Tetragonal Mg2ZrRh from first principles

The starting structure is a calculated one from the Alexandria database (agm003182830).

Method
VASP relaxed the cell in r2SCAN, with PBE PAW potentials (Mg, Zr_sv, Rh_pv), a 450 eV cutoff, Gaussian smearing of 0.1 eV. That geometry also served for the hybrid HSE06 (VASP). A copy was also relaxed with PBEsol (VASP) and the machine-learned potential PET-MAD-S 1.6.

Computing times, on virtual CPUs of a shared Intel Xeon server
Method | k-points | One run
r2SCAN (VASP) | 11×11×5 | not given
r2SCAN (GPAW) | 11×11×5 | 3.2 min on 4 CPUs
PBEsol (VASP) | 11×11×5 | not given
rMS-RPBEl (VASP) | 11×11×5 | not given
r2SCAN+rVV10 (VASP) | 11×11×5 | not given
HSE06 (VASP) | 10×10×6 | not given
PET-MAD-S 1.6 | n/a | under 1 s on 1 CPU
One run is the wall time to compute the 4-atom cell from scratch, at fixed geometry with those k-points, plus any analysis of its bands, orbitals and charges, which differs between methods. HSE06 (VASP) takes its exact exchange from every second k-point along each axis.

HSE06 tends to make a metal's bands too wide and its moments too large, so a GGA is often nearer to measurement. The density of states is a broadened average over interpolated bands, and can be 20% or more from the value at the Fermi level itself.

Structure
{"space_group": "P4mm (No. 99)", "abc_angstrom": [3.238, 3.238, 7.423], "angles": [90, 90, 90], "sites": [["Mg", "1a", 0, 0, 0.0064], ["Mg", "1b", 0.5, 0.5, 0.7274], ["Zr", "1a", 0, 0, 0.4245], ["Rh", "1b", 0.5, 0.5, 0.2245]]}

Properties
Formation energy (eV/atom): r2SCAN gives −0.390, PBEsol gives −0.344, PET-MAD-S 1.6 gives −0.386
Volume per atom (Å³): r2SCAN gives 19.45, PBEsol gives 19.15, PET-MAD-S 1.6 gives 19.42
Bulk modulus (GPa): PBEsol gives 68, PET-MAD-S 1.6 gives 65
Density of states at E_F (states/eV per atom): r2SCAN gives 0.66, HSE06 gives 0.44, PBEsol gives 0.85
Shear modulus (GPa): PBEsol gives 35, PET-MAD-S 1.6 gives 32
Debye temperature from elasticity (K): PBEsol gives 318, PET-MAD-S 1.6 gives 305
Highest phonon at Γ (cm⁻¹): PBEsol gives 270, PET-MAD-S 1.6 gives 273

It has no band gap in r2SCAN, and the states at the Fermi level are mainly Zr d and Rh d. It has none in HSE06 either.

Stability
At 0 K, PBEsol finds no imaginary vibration at the zone centre.